Relaxed structures: PbTiO3

In PbTiO3, one Ti atom in 6 was replaced by Li or Pt. All runs used one cell of 30 atoms, in which the atoms and the lattice relaxed.

PbTiO3 (P4mm), relaxed in PBE0-1/3:
{"group": "P4mm", "cell": {"a": 3.802, "c": 4.62}, "sites": [["O", "1b", 0.5, 0.5, 0.8529], ["O", "2c", 0, 0.5, 0.3725], ["Pb", "1a", 0, 0, 0.0385], ["Ti", "1b", 0.5, 0.5, 0.4825]]}

Li substituting for Ti in PbTiO3 (P4mm), 1 in 6, relaxed in r2SCAN:
30
Lattice="-3.8435 -3.767 4.6116 3.7616 -3.7989 4.5154 -0.1336 3.8489 9.2011" pbc="T T T"
O 1.673 -1.902 3.739
O -1.509 -1.642 3.811
Pb -0.092 -3.542 4.72
Pb -0.26 0.058 5.047
O -1.865 -3.795 6.145
O 1.8 -3.781 6.096
O 0.13 -1.743 6.162
O -0.105 1.982 6.608
Ti 1.961 -1.898 6.807
Li -2.221 -2.044 7.017
O 2.078 -2.271 8.568
O -2.482 -2.555 9.012
Pb -0.033 -7.45 9.152
Pb -0.176 0.079 9.234
Pb -0.192 -3.772 9.296
O -0.132 2.002 10.574
O -0.207 -5.668 10.663
O -0.159 -1.868 10.694
O 1.712 0.039 10.651
O -1.94 0.082 10.831
O 1.793 -3.682 10.891
O -1.904 -3.764 11.43
Ti -2.025 -1.844 11.41
Ti 1.687 -1.806 11.354
O 1.497 -1.733 13.096
O -1.793 -1.652 13.152
Pb -0.177 -3.721 13.849
O -0.136 -1.928 15.589
Ti -2.072 -1.763 15.812
Ti 1.769 -1.778 15.778

Li substituting for Ti in PbTiO3 (P4mm), 1 in 6, relaxed in PBEsol:
30
Lattice="-3.8357 -3.8345 4.3828 3.7757 -3.8439 4.3285 -0.0782 3.8026 8.6964" pbc="T T T"
O 1.53 -1.712 3.633
O -1.497 -1.632 3.597
Pb -0.106 -3.602 4.414
Pb -0.14 -0.114 4.71
O -1.903 -3.844 5.824
O 1.839 -3.818 5.768
O 0.09 -1.858 5.999
O -0.072 1.997 6.411
Ti 1.991 -1.982 6.452
Li -2.118 -2.047 6.621
O 2.194 -2.336 8.211
Pb 0.008 -7.58 8.626
O -2.433 -2.549 8.64
Pb -0.07 -3.884 8.746
Pb -0.091 -0.048 8.658
O -0.076 1.924 9.939
O -0.149 -5.734 10.113
O -0.095 -1.994 10.16
O 1.757 -0.04 10.176
O -1.899 -0.014 10.298
O 1.899 -3.792 10.41
Ti -1.986 -1.97 10.781
Ti 1.761 -1.929 10.807
O -1.926 -3.906 10.891
O 1.506 -1.899 12.564
O -1.7 -1.824 12.551
Pb -0.154 -3.92 13.104
O -0.099 -2.008 14.901
Ti -2.046 -1.85 14.947
Ti 1.802 -1.909 14.853

Li substituting for Ti in PbTiO3 (P4mm), 1 in 6, relaxed in r2SCAN+SOC:
30
Lattice="-3.8423 -3.7617 4.6274 3.758 -3.7949 4.528 -0.1377 3.8497 9.2343" pbc="T T T"
O 1.677 -1.896 3.741
O -1.508 -1.635 3.819
Pb -0.096 -3.529 4.738
Pb -0.266 0.064 5.058
O 1.792 -3.775 6.111
O -1.861 -3.786 6.157
O 0.128 -1.738 6.164
O -0.107 1.985 6.622
Ti 1.953 -1.891 6.829
Li -2.22 -2.038 7.045
O 2.066 -2.271 8.585
O -2.49 -2.558 9.037
Pb -0.028 -7.434 9.196
Pb -0.198 -3.761 9.343
Pb -0.183 0.078 9.289
O -0.136 2.008 10.615
O -0.209 -5.661 10.697
O -0.163 -1.867 10.735
O 1.702 0.043 10.692
O 1.792 -3.676 10.916
O -1.937 0.087 10.869
Ti 1.688 -1.805 11.398
O -1.907 -3.758 11.462
Ti -2.032 -1.842 11.458
O 1.497 -1.737 13.136
O -1.799 -1.647 13.196
Pb -0.182 -3.706 13.912
O -0.141 -1.927 15.631
Ti 1.762 -1.768 15.833
Ti -2.073 -1.757 15.868

Li substituting for Ti in PbTiO3 (P4mm), 1 in 6, relaxed in HSE06:
30
Lattice="-3.8439 -3.6721 4.7379 3.7314 -3.6651 4.6448 -0.1021 4.0643 9.7346" pbc="T T T"
O 1.682 -1.981 3.767
O -1.636 -1.868 3.864
Pb -0.121 -3.34 4.966
Pb -0.158 0.399 5.457
O -1.874 -3.68 6.338
O 0.186 -1.542 6.25
O 1.727 -3.632 6.366
O -0.057 2.163 6.898
Ti 1.951 -1.711 7.09
Li -2.323 -2.036 7.346
O 2.078 -2.126 8.82
O -2.447 -2.352 9.278
Pb -0.079 -7.152 9.485
Pb -0.123 -3.433 9.752
Pb -0.176 0.386 9.761
O -0.261 -5.391 11.039
O 1.71 0.306 11.166
O -0.127 2.243 11.17
O 1.83 -3.329 11.285
O -0.14 -1.611 11.254
O -1.923 0.317 11.296
O -1.971 -3.469 11.863
Ti 1.692 -1.479 11.895
Ti -1.971 -1.542 11.99
O 1.571 -1.441 13.617
O -1.808 -1.321 13.692
Pb -0.158 -3.287 14.483
O -0.144 -1.602 16.185
Ti -2.074 -1.443 16.539
Ti 1.749 -1.438 16.514

Pt substituting for Ti in PbTiO3 (P4mm), 1 in 6, relaxed in r2SCAN:
30
Lattice="-3.9035 -3.9052 4.1747 3.9035 -3.9052 4.1747 0 3.9049 8.3492" pbc="T T T"
O 1.952 -1.975 3.71
O -1.952 -1.954 3.778
Pb 0.126 0.151 4.094
O -1.952 -3.947 5.79
O 1.952 -3.935 5.796
O 0.048 -1.971 5.798
Pt -1.952 -1.94 5.843
O 0.018 1.979 5.773
Ti 1.952 -1.93 6.106
O -1.952 -2 7.821
O 1.952 -1.932 7.884
Pb -0.126 -3.754 8.269
Pb -0.062 -0.049 8.356
O -1.952 -3.875 9.934
O -0.018 -1.926 9.948
O -0.048 -5.876 9.973
O 1.952 -3.849 9.989
O -1.952 -0.002 9.97
O 1.952 -0.006 9.97
O -0.02 1.93 9.97
Ti 1.952 -1.978 10.277
Ti -1.952 -1.944 10.353
O -1.952 -1.961 12.097
O 1.952 -1.928 12.062
Pb 0.062 -3.954 12.531
Pb 0.064 -0.059 12.558
Pb 3.839 -0.059 12.558
O 0.02 -1.975 14.145
Ti -1.952 -2 14.462
Ti 1.952 -1.959 14.512

Pt substituting for Ti in PbTiO3 (P4mm), 1 in 6, relaxed in PBEsol:
30
Lattice="-3.8983 -3.901 4.0794 3.8983 -3.901 4.0794 0 3.8976 8.1557" pbc="T T T"
O 1.949 -1.968 3.661
O -1.949 -1.945 3.692
Pb 0.127 0.138 3.954
O -1.949 -3.932 5.685
O 1.949 -3.918 5.673
O 0.04 -1.968 5.695
Pt -1.949 -1.941 5.715
O 0.013 1.977 5.664
Ti 1.949 -1.936 5.947
O -1.949 -2.009 7.691
O 1.949 -1.944 7.752
Pb -0.127 -3.763 8.034
Pb -0.053 -0.055 8.123
O -1.949 -3.879 9.734
O -0.013 -1.924 9.744
O -1.949 -0.005 9.743
O -0.012 1.928 9.742
O -0.04 -5.869 9.775
O 1.949 -3.859 9.805
O 1.949 -0.005 9.761
Ti 1.949 -1.989 10.012
Ti -1.949 -1.947 10.086
O -1.949 -1.952 11.844
O 1.949 -1.911 11.827
Pb 0.053 -3.956 12.203
Pb 0.07 -0.06 12.202
Pb 3.828 -0.06 12.202
O 0.012 -1.973 13.821
Ti -1.949 -1.991 14.1
Ti 1.949 -1.956 14.124

Pt substituting for Ti in PbTiO3 (P4mm), 1 in 6, relaxed in r2SCAN+SOC:
30
Lattice="-3.9005 -3.8991 4.2045 3.9005 -3.8991 4.2045 0 3.9073 8.4167" pbc="T T T"
O 1.95 -1.975 3.723
O -1.95 -1.948 3.811
Pb 0.137 0.176 4.138
O -1.95 -3.945 5.814
O 1.95 -3.935 5.833
O 0.05 -1.976 5.833
O 0.022 1.982 5.803
Pt -1.95 -1.937 5.882
Ti 1.95 -1.919 6.161
O -1.95 -2.015 7.859
O 1.95 -1.923 7.931
Pb -0.137 -3.723 8.343
Pb -0.06 -0.031 8.45
O -0.05 -5.875 10.038
O -1.95 -3.862 9.998
O -0.022 -1.917 10.008
O -1.95 0.006 10.045
O 1.95 0.001 10.028
O -0.024 1.931 10.044
O 1.95 -3.839 10.06
Ti 1.95 -1.976 10.358
Ti -1.95 -1.932 10.444
O 1.95 -1.917 12.133
O -1.95 -1.957 12.182
Pb 0.06 -3.93 12.654
Pb 0.073 -0.052 12.683
Pb 3.827 -0.052 12.683
O 0.024 -1.968 14.249
Ti -1.95 -1.99 14.581
Ti 1.95 -1.948 14.651

Pt substituting for Ti in PbTiO3 (P4mm), 1 in 6, relaxed in PBE0-1/3:
30
Lattice="-3.8679 -3.8687 4.2255 3.8679 -3.8687 4.2255 0 3.8724 8.4544" pbc="T T T"
Pb -0.068 -0.064 0.085
O 1.934 -1.966 3.721
O -1.934 -1.94 3.836
Pb 0.128 0.163 4.174
Pb 0.068 -3.933 4.31
O -1.934 -3.917 5.847
O 0.024 1.963 5.823
O 1.934 -3.91 5.871
O 0.051 -1.955 5.855
Pt -1.934 -1.923 5.91
Ti 1.934 -1.905 6.201
O -1.934 -1.976 7.866
O 1.934 -1.902 7.945
Pb -0.128 -3.705 8.399
Pb -0.067 -0.038 8.49
O -1.934 -3.832 10.039
O -0.024 -1.906 10.048
O -0.051 -5.824 10.081
O 1.934 -3.808 10.079
O -1.934 0.007 10.1
O 1.934 -0.002 10.066
O -0.03 1.914 10.102
Ti 1.934 -1.954 10.411
Ti -1.934 -1.919 10.501
O -1.934 -1.944 12.219
O 1.934 -1.913 12.157
Pb 0.067 -3.907 12.716
O 0.03 -1.954 14.327
Ti -1.934 -1.98 14.664
Ti 1.934 -1.942 14.753

Pt substituting for Ti in PbTiO3 (P4mm), 1 in 6, relaxed in HSE06:
30
Lattice="-3.8736 -3.8731 4.2872 3.8736 -3.8731 4.2872 0 3.88 8.5809" pbc="T T T"
Pb -0.071 -0.071 0.11
O 1.937 -1.976 3.766
O -1.937 -1.948 3.898
Pb 0.13 0.173 4.245
Pb 0.071 -3.944 4.397
O -1.937 -3.927 5.928
O 0.055 -1.956 5.927
O 0.026 1.968 5.901
O 1.937 -3.92 5.968
Pt -1.937 -1.924 5.988
Ti 1.937 -1.901 6.296
O -1.937 -1.97 7.95
O 1.937 -1.89 8.041
Pb -0.13 -3.7 8.532
Pb -0.066 -0.03 8.635
O -0.055 -5.829 10.214
O -1.937 -3.83 10.175
O 1.937 -3.808 10.205
O -0.026 -1.905 10.188
O 1.937 0 10.211
O -1.937 0.011 10.255
O -0.032 1.915 10.26
Ti 1.937 -1.954 10.568
Ti 1.937 1.89 10.61
Ti -1.937 -1.918 10.666
Ti -1.937 1.929 10.713
O 1.937 -1.92 12.314
O -1.937 -1.95 12.385
Pb 0.066 -3.903 12.923
O 0.032 -1.958 14.547
